Relaxed structures: MgSiN2

In MgSiN2, every Si atom was replaced by Sn or Hf. Each began in the structure of MgSiN2, and the atoms and the lattice relaxed within its symmetry.

MgHfN2 (I-42d), relaxed in PBE (VASP):
{"group": "I-42d", "cell": {"a": 4.85, "c": 9.69}, "sites": [["Hf", "4b", 0, 0, 0.5], ["Mg", "4a", 0, 0, 0], ["N", "8d", 0.2364, 0.75, 0.625]]}
